Relaxed structures: Mg2TiSiN4

One point defect at a time was put into Mg2TiSiN4: Si vacancy; He interstitial; Cu interstitial. The perfect cell has 32 atoms. Its lattice was held, and the atoms relaxed.

Mg2TiSiN4 (Pmn21), relaxed in r2SCAN:
{"group": "Pmn2_1", "cell": {"a": 6.383, "b": 5.695, "c": 5.048}, "sites": [["Mg", "4b", 0.2486, 0.83, 0.9995], ["N", "2a", 0, 0.3511, 0.3574], ["N", "2a", 0, 0.6201, 0.8815], ["N", "4b", 0.2336, 0.1888, 0.9189], ["Si", "2a", 0, 0.3343, 0.0115], ["Ti", "2a", 0, 0.654, 0.5061]]}

Mg2TiSiN4 (Pmn21), relaxed in r2SCAN+rVV10:
{"group": "Pmn2_1", "cell": {"a": 6.377, "b": 5.685, "c": 5.035}, "sites": [["Mg", "4b", 0.2486, 0.8302, 0.9993], ["N", "2a", 0, 0.3508, 0.3581], ["N", "2a", 0, 0.6205, 0.8819], ["N", "4b", 0.2337, 0.1887, 0.9188], ["Si", "2a", 0, 0.3342, 0.0115], ["Ti", "2a", 0, 0.6542, 0.5057]]}

A neutral Si vacancy in Mg2TiSiN4 (Pmn21), 32-atom cell, spin-polarized, relaxed in r2SCAN:
31
Lattice="0 5.6946 -5.0479 0 -5.6946 -5.0479 -6.3828 0 5.0479" pbc="T T T"
N 0 2.001 -8.299
Mg -1.6 0.985 -7.573
Ti 0 -1.917 -7.545
N -3.193 -1.987 -5.784
N 0 -2.159 -5.65
N 0 3.822 -5.659
N -1.81 0.896 -5.534
Si 0 -3.788 -5.009
Mg -1.582 -1.031 -5.025
Mg -4.725 -0.933 -5.014
Ti -3.265 1.988 -5.013
N -3.183 -3.521 -3.122
N -3.2 2.174 -3.122
N 0 1.979 -2.99
N -4.664 -1.058 -2.938
N -1.698 -1.095 -2.946
N -1.719 4.637 -2.938
Mg -1.654 0.935 -2.57
Ti 0 -1.971 -2.487
Si -3.191 -1.9 -2.465
Mg -4.783 0.985 -2.525
Si -3.192 3.795 -2.465
N -3.19 -1.987 -0.736
N -4.573 0.896 -0.486
N -4.914 -4.607 -0.428
N -1.469 1.088 -0.428
Mg -4.801 -1.031 0.023
Mg -1.658 -0.933 0.034
Ti -3.118 1.988 0.034
N -4.685 -1.095 2.102
Mg -4.729 0.935 2.478

A neutral Si vacancy in Mg2TiSiN4 (Pmn21), 32-atom cell, spin-polarized, relaxed in PBEsol:
31
Lattice="0 5.6936 -5.0416 0 -5.6936 -5.0416 -6.391 0 5.0416" pbc="T T T"
N 0 1.993 -8.297
Ti 0 -1.941 -7.623
Mg -1.594 0.982 -7.509
N -3.185 -1.978 -5.765
N 0 -2.171 -5.702
N 0 3.712 -5.6
N -1.812 0.911 -5.452
Si 0 -3.779 -5.018
Mg -1.555 -1.036 -5.017
Mg -4.748 -0.929 -5.033
Ti -3.268 1.986 -5.008
N -3.17 -3.513 -3.104
N 0 2.017 -3.146
N -3.221 2.18 -3.104
N -1.678 -1.1 -2.91
N -4.663 -1.048 -2.938
N -1.728 4.646 -2.938
Mg -1.624 0.956 -2.615
Si -3.193 -1.887 -2.456
Mg -4.798 0.982 -2.468
Si -3.198 3.806 -2.456
Ti 0 -1.998 -2.41
N -3.206 -1.978 -0.724
N -4.915 -4.598 -0.445
N -4.579 0.911 -0.41
N -1.476 1.095 -0.445
Mg -4.836 -1.036 0.024
Mg -1.643 -0.929 0.009
Ti -3.123 1.986 0.034
N -4.713 -1.1 2.132
Mg -4.768 0.956 2.426

A neutral Si vacancy in Mg2TiSiN4 (Pmn21), 32-atom cell, spin-polarized, relaxed in r2SCAN+rVV10:
31
Lattice="0 5.6855 -5.0348 0 -5.6855 -5.0348 -6.3774 0 5.0348" pbc="T T T"
N 0 1.995 -8.28
Ti 0 -1.911 -7.538
Mg -1.595 0.985 -7.546
N -3.187 -1.98 -5.764
N 0 -2.157 -5.645
N 0 3.799 -5.628
N -1.796 0.901 -5.507
Si 0 -3.784 -5.003
Mg -1.574 -1.029 -5.011
Mg -4.721 -0.93 -5.004
Ti -3.262 1.984 -5.001
N -3.176 -3.516 -3.11
N -3.201 2.169 -3.11
N 0 1.976 -2.997
N -4.657 -1.05 -2.931
N -1.692 -1.095 -2.934
N -1.72 4.635 -2.931
Mg -1.651 0.933 -2.575
Ti 0 -1.972 -2.47
Si -3.187 -1.895 -2.457
Mg -4.782 0.985 -2.511
Si -3.19 3.79 -2.457
N -3.191 -1.98 -0.729
N -4.581 0.901 -0.472
N -4.909 -4.601 -0.436
N -1.469 1.084 -0.436
Mg -4.803 -1.029 0.024
Mg -1.657 -0.93 0.03
Ti -3.116 1.984 0.033
N -4.685 -1.095 2.101
Mg -4.726 0.933 2.46

A neutral He interstitial in Mg2TiSiN4 (Pmn21), 32-atom cell, relaxed in r2SCAN:
33
Lattice="0 5.6946 -5.0479 0 -5.6946 -5.0479 -6.3828 0 5.0479" pbc="T T T"
Mg -1.576 0.974 -7.59
Ti -0.004 -1.971 -7.529
He -3.191 0.2 -6.674
N -3.191 -2.005 -5.766
N -0.006 -2.164 -5.635
N -1.475 1.08 -5.447
Si -0.001 -3.789 -4.977
Mg -4.804 -0.976 -5.025
Mg -1.579 -0.976 -5.025
Ti -3.191 1.969 -5.005
N -6.373 2.003 -3.232
N -0.009 2.003 -3.232
N -3.191 -3.525 -3.118
N -3.191 2.139 -3.113
N -4.683 -1.075 -2.917
N -1.7 -1.075 -2.917
N -1.697 4.599 -2.94
Si -3.191 -1.905 -2.455
Mg -4.781 0.962 -2.509
Mg -1.602 0.962 -2.509
Si -3.191 3.758 -2.471
N -3.191 -2.005 -0.708
N -6.377 3.531 -0.587
N -4.908 -4.615 -0.399
N -4.891 1.073 -0.391
N -1.492 1.073 -0.391
Mg -4.799 -0.974 0.001
Mg -1.584 -0.974 0.001
Ti -3.191 1.969 0.042
Si -6.382 1.905 0.071
N -4.686 -1.096 2.108
Mg -4.807 0.974 2.506
Ti -6.379 -1.971 2.567

A neutral He interstitial in Mg2TiSiN4 (Pmn21), 32-atom cell, relaxed in PBEsol:
33
Lattice="0 5.6936 -5.0416 0 -5.6936 -5.0416 -6.391 0 5.0416" pbc="T T T"
Mg -1.574 0.978 -7.584
Ti -0.004 -1.963 -7.522
He -3.196 0.181 -6.655
N -3.196 -2.014 -5.754
N -0.006 -2.161 -5.637
N -1.483 1.08 -5.438
Si 0.001 -3.788 -4.974
Mg -4.811 -0.978 -5.02
Mg -1.58 -0.978 -5.02
Si -0.001 1.906 -4.974
Ti -3.196 1.964 -5.004
N -6.378 2.013 -3.225
N -0.013 2.013 -3.225
N -3.196 -3.528 -3.119
N -3.196 2.137 -3.12
N -4.693 -1.075 -2.909
N -1.698 -1.075 -2.909
N -1.695 4.599 -2.93
Si -3.196 -1.905 -2.454
Mg -4.785 0.965 -2.506
Mg -1.606 0.965 -2.506
Si -3.196 3.757 -2.47
N -3.196 -2.011 -0.701
N -6.385 3.532 -0.595
N -4.908 -4.614 -0.397
N -4.892 1.074 -0.385
N -1.499 1.074 -0.385
Mg -4.806 -0.976 0.001
Mg -1.586 -0.976 0.001
Ti -3.196 1.962 0.042
N -4.696 -1.094 2.111
Mg -4.817 0.978 2.499
Ti -6.387 -1.963 2.561

A neutral He interstitial in Mg2TiSiN4 (Pmn21), 32-atom cell, relaxed in r2SCAN+rVV10:
33
Lattice="0 5.6855 -5.0348 0 -5.6855 -5.0348 -6.3774 0 5.0348" pbc="T T T"
Mg -1.575 0.971 -7.571
Ti -0.004 -1.966 -7.511
He -3.189 0.199 -6.658
N -3.189 -2 -5.748
N -0.006 -2.158 -5.618
N -1.474 1.077 -5.434
Si -0.001 -3.784 -4.965
Mg -4.8 -0.973 -5.013
Mg -1.577 -0.973 -5.013
Ti -3.189 1.965 -4.994
N -6.368 1.998 -3.22
N -0.01 1.998 -3.22
N -3.189 -3.521 -3.108
N -3.189 2.133 -3.104
N -4.679 -1.073 -2.909
N -1.698 -1.073 -2.909
N -1.696 4.593 -2.932
Mg -4.776 0.959 -2.503
Mg -1.601 0.959 -2.503
Si -3.189 3.752 -2.465
Si -3.189 -1.901 -2.449
N -3.189 -2 -0.702
N -6.371 3.528 -0.583
N -4.904 -4.608 -0.399
N -4.886 1.07 -0.391
N -1.491 1.07 -0.391
Mg -4.795 -0.971 0
Mg -1.582 -0.971 0
Ti -3.189 1.964 0.04
Si -6.377 1.902 0.07
N -4.682 -1.093 2.102
Mg -4.803 0.971 2.498
Ti -6.373 -1.966 2.559

A neutral Cu interstitial in Mg2TiSiN4 (Pmn21), 32-atom cell, relaxed in r2SCAN:
33
Lattice="0 5.6946 -5.0479 0 -5.6946 -5.0479 -6.3828 0 5.0479" pbc="T T T"
Mg -1.568 1.006 -7.749
Ti -0.027 -1.975 -7.543
Cu -3.191 0.056 -6.124
N -3.191 -1.914 -5.775
N -0.033 3.518 -5.645
N -1.526 1.056 -5.491
Si -0.042 1.894 -5.011
Mg -4.92 -1.045 -4.921
Mg -1.463 -1.045 -4.921
Ti -3.191 2.072 -4.936
N -6.319 2.003 -3.273
N -0.063 2.003 -3.273
N -3.191 -3.497 -3.196
N -3.191 2.117 -3.012
N -1.719 4.618 -2.982
N -4.693 -1.084 -2.896
N -1.69 -1.084 -2.896
Si -3.191 -1.905 -2.472
Mg -4.784 0.941 -2.484
Mg -1.599 0.941 -2.484
Si -3.191 3.768 -2.502
N -3.191 -1.962 -0.736
N -6.35 -2.176 -0.597
N -4.857 -4.639 -0.443
N -4.929 1.08 -0.391
N -1.454 1.08 -0.391
Si -6.341 -3.801 0.037
Mg -4.79 -0.95 -0.04
Mg -1.593 -0.95 -0.04
Ti -3.191 1.994 -0.044
N -4.663 -1.077 2.066
Mg -4.815 1.006 2.347
Ti -6.356 -1.975 2.552

A neutral Cu interstitial in Mg2TiSiN4 (Pmn21), 32-atom cell, relaxed in PBEsol:
33
Lattice="0 5.6936 -5.0416 0 -5.6936 -5.0416 -6.391 0 5.0416" pbc="T T T"
Mg -1.575 1.009 -7.747
Ti -0.027 -1.97 -7.539
Cu -3.196 0.048 -6.1
N -3.196 -1.913 -5.758
N -0.04 3.517 -5.649
N -1.549 1.056 -5.478
Si -0.05 1.891 -5.01
Mg -4.936 -1.055 -4.911
Mg -1.456 -1.055 -4.911
Ti -3.196 2.072 -4.922
N -6.326 2.01 -3.267
N -0.065 2.01 -3.267
N -3.196 -3.493 -3.212
N -3.196 2.117 -3.007
N -1.715 4.618 -2.974
N -4.704 -1.086 -2.883
N -1.687 -1.086 -2.883
Si -3.196 -1.905 -2.471
Mg -4.791 0.941 -2.482
Mg -1.6 0.941 -2.482
Si -3.196 3.775 -2.499
N -3.196 -1.97 -0.729
N -6.351 -2.177 -0.608
N -4.842 -4.638 -0.436
N -4.935 1.084 -0.387
N -1.456 1.084 -0.387
Ti -3.196 1.992 -0.055
Si -6.341 -3.802 0.031
Mg -4.795 -0.949 -0.042
Mg -1.596 -0.949 -0.042
N -4.676 -1.076 2.067
Mg -4.816 1.009 2.337
Ti -6.364 -1.97 2.545

A neutral Cu interstitial in Mg2TiSiN4 (Pmn21), 32-atom cell, relaxed in r2SCAN+rVV10:
33
Lattice="0 5.6855 -5.0348 0 -5.6855 -5.0348 -6.3774 0 5.0348" pbc="T T T"
Mg -1.564 1.005 -7.732
Ti -0.028 -1.969 -7.525
Cu -3.189 0.057 -6.116
N -3.189 -1.91 -5.756
N -0.033 3.516 -5.628
N -1.524 1.053 -5.48
Si -0.044 1.891 -4.999
Mg -4.916 -1.04 -4.91
Mg -1.461 -1.04 -4.91
Ti -3.189 2.067 -4.924
N -6.311 1.999 -3.261
N -0.066 1.999 -3.261
N -3.189 -3.494 -3.187
N -3.189 2.108 -3
N -1.719 4.611 -2.974
N -4.689 -1.082 -2.888
N -1.688 -1.082 -2.888
Si -3.189 -1.902 -2.466
Mg -4.78 0.937 -2.476
Mg -1.598 0.937 -2.476
Si -3.189 3.76 -2.496
N -3.189 -1.958 -0.731
N -6.344 -2.17 -0.594
N -4.853 -4.632 -0.445
N -4.925 1.078 -0.387
N -1.452 1.078 -0.387
Si -6.334 -3.795 0.036
Mg -4.785 -0.948 -0.04
Mg -1.592 -0.948 -0.04
Ti -3.189 1.99 -0.046
N -4.659 -1.074 2.061
Mg -4.813 1.005 2.338
Ti -6.35 -1.969 2.545
